Relaxed structures: BaSrGeAs2

Biaxial strain was applied to BaSrGeAs2 in the (001) plane. Positive strain is tensile. Indices refer to the conventional cell of the ordered crystal (P21). The atoms and the rest of the lattice relaxed, so that the only stress is the imposed one.

BaSrGeAs2 (P21), -0.75% biaxial strain in the (001) plane, relaxed in r2SCAN (VASP):
{"group": "P2_1", "cell": {"a": 7.517, "b": 9.458, "c": 8.656, "beta": 105.73}, "sites": [["As", "2a", 0.0756, 0.5971, 0.7656], ["As", "2a", 0.0804, 0.105, 0.7638], ["As", "2a", 0.4096, 0.8975, 0.251], ["As", "2a", 0.4098, 0.3898, 0.2331], ["Ba", "2a", 0.1477, 0.839, 0.522], ["Ba", "2a", 0.4944, 0.1396, 0.9945], ["Ge", "2a", 0.2315, 0.5358, 0.36], ["Ge", "2a", 0.2751, 0.4661, 0.6406], ["Sr", "2a", 0.0046, 0.8635, 0.9998], ["Sr", "2a", 0.3551, 0.1666, 0.478]]}

BaSrGeAs2 (P21), -0.75% biaxial strain in the (001) plane, relaxed in PBEsol (VASP):
{"group": "P2_1", "cell": {"a": 7.422, "b": 9.299, "c": 8.546, "beta": 105.58}, "sites": [["As", "2a", 0.0713, 0.5978, 0.7673], ["As", "2a", 0.0856, 0.1081, 0.7632], ["As", "2a", 0.4038, 0.8954, 0.2504], ["As", "2a", 0.4137, 0.3889, 0.2324], ["Ba", "2a", 0.1472, 0.8398, 0.5242], ["Ba", "2a", 0.4968, 0.1395, 0.9962], ["Ge", "2a", 0.2337, 0.5413, 0.3591], ["Ge", "2a", 0.274, 0.4616, 0.6426], ["Sr", "2a", 0.0027, 0.8625, 0.9971], ["Sr", "2a", 0.3545, 0.1651, 0.4778]]}

BaSrGeAs2 (P21), +0.75% biaxial strain in the (001) plane, relaxed in r2SCAN (VASP):
{"group": "P2_1", "cell": {"a": 7.63, "b": 9.601, "c": 8.618, "beta": 106.22}, "sites": [["As", "2a", 0.078, 0.5959, 0.7656], ["As", "2a", 0.0785, 0.1038, 0.7654], ["As", "2a", 0.4081, 0.3914, 0.2323], ["As", "2a", 0.4119, 0.8983, 0.2505], ["Ba", "2a", 0.1475, 0.8383, 0.5218], ["Ba", "2a", 0.4932, 0.1398, 0.9938], ["Ge", "2a", 0.2306, 0.5349, 0.3591], ["Ge", "2a", 0.2751, 0.4664, 0.6405], ["Sr", "2a", 0.005, 0.8641, 0.0011], ["Sr", "2a", 0.3559, 0.1672, 0.4766]]}

BaSrGeAs2 (P21), +0.75% biaxial strain in the (001) plane, relaxed in PBEsol (VASP):
{"group": "P2_1", "cell": {"a": 7.534, "b": 9.44, "c": 8.496, "beta": 106.07}, "sites": [["As", "2a", 0.074, 0.5968, 0.7678], ["As", "2a", 0.0836, 0.1065, 0.7646], ["As", "2a", 0.4064, 0.8963, 0.2499], ["As", "2a", 0.4121, 0.3906, 0.2315], ["Ba", "2a", 0.1473, 0.8391, 0.5237], ["Ba", "2a", 0.4952, 0.14, 0.9953], ["Ge", "2a", 0.2329, 0.5402, 0.3582], ["Ge", "2a", 0.2739, 0.4621, 0.6427], ["Sr", "2a", 0.0034, 0.8626, 0.9985], ["Sr", "2a", 0.3549, 0.1657, 0.4765]]}

BaSrGeAs2 (P21), +1.5% biaxial strain in the (001) plane, relaxed in r2SCAN (VASP):
{"group": "P2_1", "cell": {"a": 7.687, "b": 9.673, "c": 8.602, "beta": 106.47}, "sites": [["As", "2a", 0.0774, 0.1034, 0.7664], ["As", "2a", 0.0794, 0.5953, 0.7655], ["As", "2a", 0.4073, 0.3921, 0.2318], ["As", "2a", 0.4131, 0.8984, 0.2502], ["Ba", "2a", 0.1473, 0.8381, 0.5219], ["Ba", "2a", 0.4925, 0.1396, 0.9935], ["Ge", "2a", 0.2304, 0.5346, 0.3584], ["Ge", "2a", 0.2753, 0.4665, 0.6401], ["Sr", "2a", 0.0052, 0.8645, 0.0018], ["Sr", "2a", 0.3563, 0.1676, 0.4757]]}

BaSrGeAs2 (P21), +1.5% biaxial strain in the (001) plane, relaxed in PBEsol (VASP):
{"group": "P2_1", "cell": {"a": 7.59, "b": 9.51, "c": 8.473, "beta": 106.32}, "sites": [["As", "2a", 0.0753, 0.5962, 0.768], ["As", "2a", 0.0826, 0.1058, 0.7654], ["As", "2a", 0.4076, 0.8968, 0.2495], ["As", "2a", 0.4113, 0.3913, 0.2309], ["Ba", "2a", 0.1473, 0.8388, 0.5236], ["Ba", "2a", 0.4944, 0.1402, 0.9948], ["Ge", "2a", 0.2325, 0.5397, 0.3577], ["Ge", "2a", 0.2739, 0.4623, 0.6426], ["Sr", "2a", 0.0038, 0.8628, 0.9992], ["Sr", "2a", 0.3551, 0.1661, 0.4758]]}

BaSrGeAs2 (P21), +1.5% biaxial strain in the (001) plane, other dimensions held, relaxed in r2SCAN (VASP):
{"group": "P2_1", "cell": {"a": 7.687, "b": 9.673, "c": 8.645, "beta": 106.2}, "sites": [["As", "2a", 0.077, 0.1033, 0.7656], ["As", "2a", 0.0797, 0.5954, 0.7652], ["As", "2a", 0.4071, 0.3917, 0.2319], ["As", "2a", 0.4136, 0.8984, 0.2511], ["Ba", "2a", 0.147, 0.838, 0.5217], ["Ba", "2a", 0.4927, 0.1388, 0.9938], ["Ge", "2a", 0.2306, 0.5346, 0.3586], ["Ge", "2a", 0.2752, 0.4667, 0.6395], ["Sr", "2a", 0.0048, 0.8652, 0.0017], ["Sr", "2a", 0.3566, 0.1679, 0.4759]]}

BaSrGeAs2 (P21), +1.5% biaxial strain in the (001) plane, other dimensions held, relaxed in PBEsol (VASP):
{"group": "P2_1", "cell": {"a": 7.59, "b": 9.51, "c": 8.529, "beta": 106.05}, "sites": [["As", "2a", 0.0755, 0.5965, 0.7675], ["As", "2a", 0.0822, 0.1058, 0.7646], ["As", "2a", 0.408, 0.8967, 0.2504], ["As", "2a", 0.4111, 0.391, 0.2312], ["Ba", "2a", 0.1469, 0.8387, 0.5234], ["Ba", "2a", 0.4945, 0.1394, 0.9951], ["Ge", "2a", 0.2326, 0.5394, 0.3582], ["Ge", "2a", 0.274, 0.4626, 0.6422], ["Sr", "2a", 0.0034, 0.8636, 0.9991], ["Sr", "2a", 0.3556, 0.1665, 0.4761]]}
